Tetragonal Zr3TiVAg from first principles

Zr3TiVAg was derived from Zr3Ti2Ag (P4/mmm) by replacing 50% of the Ti by V in an ordered pattern.

How was it computed?
Our DFT code relaxed the cell in PBEsol, with our DFT code's soft PAW datasets, plane waves to 420 eV, Gaussian smearing of 0.1 eV. That geometry also served for AM05 (VASP). A copy was also relaxed with the machine-learned potential SevenNet-0.

Computing times, on virtual CPUs of a shared AMD EPYC server
Method | k-points | One run
PBEsol (our DFT code) | 7×7×7 | 79 s on 2 CPUs
AM05 (VASP) | 7×7×7 | not given
SevenNet-0 | n/a | under 1 s on 1 CPU
PBEsol+DMFT (w2dynamics) | 8×8×8 | not given
One run is the wall time to compute the 12-atom cell from scratch, at fixed geometry with those k-points, plus any analysis of its bands, orbitals and charges, which differs between methods. DMFT's k-points and times are for primitive cells, which can have fewer atoms, and one run covers its bands and all the iterations of its loop.

The cell's proportions changed by 22% as it relaxed. A machine-learned potential finds that this structure, once disturbed, distorts and gains at least 5 meV per atom. Bulk Zr3TiVAg was computed with parallel spins. At its relaxed geometry under PBEsol, the lower of two antiparallel starts ends within 15 meV per magnetic atom, so the true order is left open.

What does the calculation predict?
Property | Method and value
Formation energy (eV/atom) | SevenNet-0 gives 0.012
Spin moment per atom (μB) | AM05 gives 0.05
Volume per atom (Å³) | SevenNet-0 gives 19.83
Bulk modulus (GPa) | SevenNet-0 gives 111

r2SCAN-L in the program VASP has no result, as it failed a test of convergence. The hybrid HISS in our DFT code has no result, as its electronic state failed the program's own checks. Dynamical mean-field theory (PBEsol+DMFT in w2dynamics; U = 3.7 eV and J = 0.57 eV on Ti d; U = 4.9 eV and J = 0.64 eV on V d) describes the paramagnet at 600 K. Such results depend on U and J. The paramagnet is a metal whose quasiparticles are damped, so its mass enhancement is rough. It has a mass enhancement of 1.4 and unscreened d moments of up to 1.0 μB.

What is known of its stability?
At 0 K, PBEsol finds a vibration that is very soft or unstable. In PBEsol it is unstable against its elements.

Where are the atoms?
data_Zr3TiVAg
_symmetry_space_group_name_H-M 'I4/mmm'
_symmetry_Int_Tables_number 139
_cell_length_a 4.574
_cell_length_b 4.574
_cell_length_c 21.604
_cell_angle_alpha 90
_cell_angle_beta 90
_cell_angle_gamma 90
loop_
_atom_site_label
_atom_site_fract_x
_atom_site_fract_y
_atom_site_fract_z
V1 0 0 0.3302
Ti1 0 0 0.1705
Zr1 0 0.5 0.25
Zr2 0 0.5 0.0891
Ag1 0 0 0.5
Ag2 0 0 0